Crystal record: MgZn2Cd3O6 (C2)

MgZn2Cd3O6 was modelled from MgZn5O6 (C2; itself made from ZnO by substitution) by replacing 60% of the Zn by Cd in an ordered pattern.

Method
Structure relaxed by PBEsol in the program VASP. Also run on that structure: the hybrid HSE06@PBE (GPAW). Relaxed separately: the machine-learned potential SevenNet-0+D3(BJ).

Computing times, on virtual CPUs of a shared server
Method | k-points | One run
PBEsol (VASP) | 6×6×4 | not given
r2SCAN (Quantum ESPRESSO) | 6×6×4 | 7.4 min on 16 CPUs
HSE06@PBE (GPAW) | 4×4×2 | not given
SevenNet-0+D3(BJ) | n/a | under 1 s on 1 CPU
One run is the wall time to compute the 12-atom cell from scratch, at fixed geometry with those k-points, plus any analysis of its bands, orbitals and charges, which differs between methods.

Structure
data_MgZn2Cd3O6
_symmetry_space_group_name_H-M 'C2'
_symmetry_Int_Tables_number 5
_cell_length_a 10.914
_cell_length_b 4.759
_cell_length_c 6.839
_cell_angle_alpha 90
_cell_angle_beta 110.05
_cell_angle_gamma 90
loop_
_atom_site_label
_atom_site_fract_x
_atom_site_fract_y
_atom_site_fract_z
O1 0.1782 0.2494 0.0711
O2 0.4883 0.2504 0.2624
O3 0.1548 0.2503 0.5941
Mg1 0 0.0006 0.5
Cd1 0 0.9973 0
Zn1 0.1665 0.4997 0.8327
Cd2 0.1667 0.5013 0.3323

Mg has 4 O at 1.98 Å; Zn has 4 O at 1.99 Å; Cd has 4 O at 2.19 Å.

Stability
At 0 K, SevenNet-0+D3(BJ) finds no imaginary vibration at the zone centre. Its PBEsol energy of mixing from MgZn5O6 and MgCd5O6 in the C2 structure is +17 meV/atom.

Properties
Method | Band gap (eV) | Formation energy (eV/atom) | Volume per atom (Å³) | Bulk modulus (GPa)
PBEsol | 0.28 | −1.432 | 13.90 | n/a
HSE06@PBE | 1.81 | n/a | n/a | n/a
SevenNet-0+D3(BJ) | n/a | −1.446 | 14.25 | 115

The PBEsol gap is so narrow that the bands may be crossed or inverted.